Computed properties of Mn2CoZnF8 (P2/m)

Mn2CoZnF8 was derived from Co3ZnF8 (P2/m; itself made from CoF2 by substitution) by replacing 66.7% of the Co by Mn in an ordered pattern.

PBE: plane-wave DFT (GPAW), gave the structure
HSEsol: hybrid DFT (VASP), at the PBE geometry
PBE+U: plane-wave DFT (VASP; U = 4 eV on Mn d, U = 4 eV on Co d, U = 7.5 eV on Zn d), at the PBE geometry

Computing times, on virtual CPUs of a shared server
Method | k-points | One run
PBE (GPAW) | 5×7×3 | 2.4 min on 8 CPUs
PBE+U (VASP) | 5×7×3 | not given
HSEsol (VASP) | 3×4×2 | not given
One run is the wall time to compute the 12-atom cell from scratch, at fixed geometry with those k-points, plus any analysis of its bands, orbitals and charges, which differs between methods.

The formation energy's elemental references include antiferromagnetic fcc Mn. The spins were started parallel, and another order may lie lower.

The crystal is monoclinic (P2/m). Its primitive cell in extended XYZ format, in Å:
12
Lattice="0 4.8656 0.0124 -3.2763 0 0 0 0.0347 9.7273" pbc="T T T"
F 0 1.548 8.815
F 0 3.353 0.925
F -1.638 0.987 1.448
F -1.638 3.914 8.291
F 0 1.521 3.941
F 0 3.38 5.799
F -1.638 1.007 6.317
F -1.638 3.893 3.423
Mn 0 0.031 7.298
Mn 0 4.869 2.442
Co -1.638 2.433 0.006
Zn -1.638 2.45 4.87

Property | Method and value
Band gap (eV) | PBE gives 0.44, HSEsol gives 4.02, PBE+U gives 2.97
Formation energy (eV/atom) | PBE gives −2.129
Spin moment per atom (μB) | PBE gives 1.08, HSEsol gives 1.08, PBE+U gives 1.08
Volume per atom (Å³) | PBE gives 12.92

In PBE the valence edge is mainly Mn d and F p; the conduction edge is mainly Co d. Local-orbital LDA+U in the program SIESTA disagrees on the volume per atom, giving 11.36 Å³. Local-orbital LDA in the program CP2K has no result, as it didn't converge within the allowed steps.

At 0 K, the machine-learned potential SevenNet-0 finds no imaginary vibration in a supercell of 48 atoms. Its PBE energy of mixing from Co3ZnF8 and Mn3ZnF8 in the P2/m structure is +3 meV/atom.